Relaxed structures: Cd3Hg2Te5

In Cd3Hg2Te5, every Cd atom was replaced by Mg or Zn. Each began in the structure of Cd3Hg2Te5, and the atoms and the lattice relaxed within its symmetry.

Cd3Hg2Te5 (R3m), relaxed in PBEsol+D3(BJ) (VASP):
{"group": "R3m", "cell": {"a": 4.547, "c": 55.548}, "sites": [["Cd", "3a", 0, 0, 0.6], ["Cd", "3a", 0, 0, 0.7999], ["Cd", "3a", 0, 0, 0.9999], ["Hg", "3a", 0, 0, 0.2], ["Hg", "3a", 0, 0, 0.4], ["Te", "3a", 0, 0, 0.0499], ["Te", "3a", 0, 0, 0.2502], ["Te", "3a", 0, 0, 0.4502], ["Te", "3a", 0, 0, 0.6501], ["Te", "3a", 0, 0, 0.8499]]}

Cd3Hg2Te5 (R3m), relaxed in N12 (VASP):
{"group": "R3m", "cell": {"a": 4.627, "c": 56.568}, "sites": [["Cd", "3a", 0, 0, 0.0001], ["Cd", "3a", 0, 0, 0.2001], ["Cd", "3a", 0, 0, 0.4], ["Hg", "3a", 0, 0, 0.6], ["Hg", "3a", 0, 0, 0.7999], ["Te", "3a", 0, 0, 0.1501], ["Te", "3a", 0, 0, 0.35], ["Te", "3a", 0, 0, 0.5498], ["Te", "3a", 0, 0, 0.7497], ["Te", "3a", 0, 0, 0.9502]]}

Cd3Hg2Te5 (R3m), relaxed in LDA (CP2K):
{"group": "R3m", "cell": {"a": 4.571, "c": 55.874}, "sites": [["Cd", "3a", 0, 0, 0.0001], ["Cd", "3a", 0, 0, 0.2001], ["Cd", "3a", 0, 0, 0.4], ["Hg", "3a", 0, 0, 0.6001], ["Hg", "3a", 0, 0, 0.8], ["Te", "3a", 0, 0, 0.15], ["Te", "3a", 0, 0, 0.3499], ["Te", "3a", 0, 0, 0.5499], ["Te", "3a", 0, 0, 0.7498], ["Te", "3a", 0, 0, 0.9501]]}

Mg3Hg2Te5 (R3m), relaxed in r2SCAN (our DFT code):
{"group": "R3m", "cell": {"a": 4.614, "c": 56.069}, "sites": [["Hg", "3a", 0, 0, 0.6], ["Hg", "3a", 0, 0, 0.7997], ["Mg", "3a", 0, 0, 0.0007], ["Mg", "3a", 0, 0, 0.2005], ["Mg", "3a", 0, 0, 0.4001], ["Te", "3a", 0, 0, 0.1505], ["Te", "3a", 0, 0, 0.3499], ["Te", "3a", 0, 0, 0.5491], ["Te", "3a", 0, 0, 0.7489], ["Te", "3a", 0, 0, 0.9507]]}

Mg3Hg2Te5 (R3m), relaxed in N12 (VASP):
{"group": "R3m", "cell": {"a": 4.593, "c": 55.74}, "sites": [["Hg", "3a", 0, 0, 0.6], ["Hg", "3a", 0, 0, 0.7997], ["Mg", "3a", 0, 0, 0.0009], ["Mg", "3a", 0, 0, 0.2005], ["Mg", "3a", 0, 0, 0.3999], ["Te", "3a", 0, 0, 0.1506], ["Te", "3a", 0, 0, 0.3498], ["Te", "3a", 0, 0, 0.549], ["Te", "3a", 0, 0, 0.7486], ["Te", "3a", 0, 0, 0.951]]}

Mg3Hg2Te5 (R3m), relaxed in LDA (CP2K):
{"group": "R3m", "cell": {"a": 4.565, "c": 55.552}, "sites": [["Hg", "3a", 0, 0, 0.6001], ["Hg", "3a", 0, 0, 0.8], ["Mg", "3a", 0, 0, 0.0003], ["Mg", "3a", 0, 0, 0.2003], ["Mg", "3a", 0, 0, 0.4], ["Te", "3a", 0, 0, 0.1502], ["Te", "3a", 0, 0, 0.3499], ["Te", "3a", 0, 0, 0.5495], ["Te", "3a", 0, 0, 0.7494], ["Te", "3a", 0, 0, 0.9503]]}

Zn3Hg2Te5 (R3m), relaxed in r2SCAN (our DFT code):
{"group": "R3m", "cell": {"a": 4.446, "c": 54.732}, "sites": [["Hg", "3a", 0, 0, 0.2018], ["Hg", "3a", 0, 0, 0.4002], ["Te", "3a", 0, 0, 0.0464], ["Te", "3a", 0, 0, 0.2531], ["Te", "3a", 0, 0, 0.4516], ["Te", "3a", 0, 0, 0.6499], ["Te", "3a", 0, 0, 0.8479], ["Zn", "3a", 0, 0, 0.6014], ["Zn", "3a", 0, 0, 0.7997], ["Zn", "3a", 0, 0, 0.9982]]}

Zn3Hg2Te5 (R3m), relaxed in PBEsol+D3(BJ) (VASP):
{"group": "R3m", "cell": {"a": 4.358, "c": 53.638}, "sites": [["Hg", "3a", 0, 0, 0.5997], ["Hg", "3a", 0, 0, 0.7981], ["Te", "3a", 0, 0, 0.1521], ["Te", "3a", 0, 0, 0.3501], ["Te", "3a", 0, 0, 0.5483], ["Te", "3a", 0, 0, 0.7467], ["Te", "3a", 0, 0, 0.9537], ["Zn", "3a", 0, 0, 0.002], ["Zn", "3a", 0, 0, 0.2005], ["Zn", "3a", 0, 0, 0.3987]]}

Zn3Hg2Te5 (R3m), relaxed in N12 (VASP):
{"group": "R3m", "cell": {"a": 4.437, "c": 54.507}, "sites": [["Hg", "3a", 0, 0, 0.2017], ["Hg", "3a", 0, 0, 0.4001], ["Te", "3a", 0, 0, 0.0464], ["Te", "3a", 0, 0, 0.2532], ["Te", "3a", 0, 0, 0.4517], ["Te", "3a", 0, 0, 0.6498], ["Te", "3a", 0, 0, 0.8481], ["Zn", "3a", 0, 0, 0.6013], ["Zn", "3a", 0, 0, 0.7998], ["Zn", "3a", 0, 0, 0.9981]]}

Zn3Hg2Te5 (R3m), relaxed in LDA (CP2K):
{"group": "R3m", "cell": {"a": 4.383, "c": 53.903}, "sites": [["Hg", "3a", 0, 0, 0.2018], ["Hg", "3a", 0, 0, 0.4002], ["Te", "3a", 0, 0, 0.0463], ["Te", "3a", 0, 0, 0.2532], ["Te", "3a", 0, 0, 0.4517], ["Te", "3a", 0, 0, 0.6499], ["Te", "3a", 0, 0, 0.8479], ["Zn", "3a", 0, 0, 0.6013], ["Zn", "3a", 0, 0, 0.7996], ["Zn", "3a", 0, 0, 0.9981]]}

Zn3Hg2Te5 (R3m), held on the lattice of Cd3Hg2Te5, relaxed in r2SCAN (our DFT code):
{"group": "R3m", "cell": {"a": 4.644, "c": 56.769}, "sites": [["Hg", "3a", 0, 0, 0.2011], ["Hg", "3a", 0, 0, 0.3997], ["Te", "3a", 0, 0, 0.0468], ["Te", "3a", 0, 0, 0.2529], ["Te", "3a", 0, 0, 0.4514], ["Te", "3a", 0, 0, 0.6499], ["Te", "3a", 0, 0, 0.8482], ["Zn", "3a", 0, 0, 0.6015], ["Zn", "3a", 0, 0, 0.8], ["Zn", "3a", 0, 0, 0.9986]]}

Zn3Hg2Te5 (R3m), held on the lattice of Cd3Hg2Te5, relaxed in PBEsol (our DFT code):
{"group": "R3m", "cell": {"a": 4.598, "c": 56.19}, "sites": [["Hg", "3a", 0, 0, 0.6003], ["Hg", "3a", 0, 0, 0.7989], ["Te", "3a", 0, 0, 0.1517], ["Te", "3a", 0, 0, 0.35], ["Te", "3a", 0, 0, 0.5486], ["Te", "3a", 0, 0, 0.7472], ["Te", "3a", 0, 0, 0.9531], ["Zn", "3a", 0, 0, 0.0014], ["Zn", "3a", 0, 0, 0.2001], ["Zn", "3a", 0, 0, 0.3986]]}

Zn3Hg2Te5 (R3m), held on the lattice of Cd3Hg2Te5, relaxed in N12 (VASP):
{"group": "R3m", "cell": {"a": 4.627, "c": 56.569}, "sites": [["Hg", "3a", 0, 0, 0.2011], ["Hg", "3a", 0, 0, 0.3997], ["Te", "3a", 0, 0, 0.0468], ["Te", "3a", 0, 0, 0.2529], ["Te", "3a", 0, 0, 0.4514], ["Te", "3a", 0, 0, 0.6499], ["Te", "3a", 0, 0, 0.8482], ["Zn", "3a", 0, 0, 0.6015], ["Zn", "3a", 0, 0, 0.8], ["Zn", "3a", 0, 0, 0.9986]]}

Zn3Hg2Te5 (R3m), held on the lattice of Cd3Hg2Te5, relaxed in HSE06 (our DFT code):
{"group": "R3m", "cell": {"a": 4.642, "c": 56.798}, "sites": [["Hg", "3a", 0, 0, 0.6003], ["Hg", "3a", 0, 0, 0.7991], ["Te", "3a", 0, 0, 0.1515], ["Te", "3a", 0, 0, 0.3501], ["Te", "3a", 0, 0, 0.5488], ["Te", "3a", 0, 0, 0.7475], ["Te", "3a", 0, 0, 0.9528], ["Zn", "3a", 0, 0, 0.0012], ["Zn", "3a", 0, 0, 0.2], ["Zn", "3a", 0, 0, 0.3987]]}

Zn3Hg2Te5 (R3m), held on the lattice of Cd3Hg2Te5, relaxed in LDA (CP2K):
{"group": "R3m", "cell": {"a": 4.571, "c": 55.873}, "sites": [["Hg", "3a", 0, 0, 0.6003], ["Hg", "3a", 0, 0, 0.7989], ["Te", "3a", 0, 0, 0.1518], ["Te", "3a", 0, 0, 0.3501], ["Te", "3a", 0, 0, 0.5486], ["Te", "3a", 0, 0, 0.7471], ["Te", "3a", 0, 0, 0.9532], ["Zn", "3a", 0, 0, 0.0015], ["Zn", "3a", 0, 0, 0.2001], ["Zn", "3a", 0, 0, 0.3986]]}
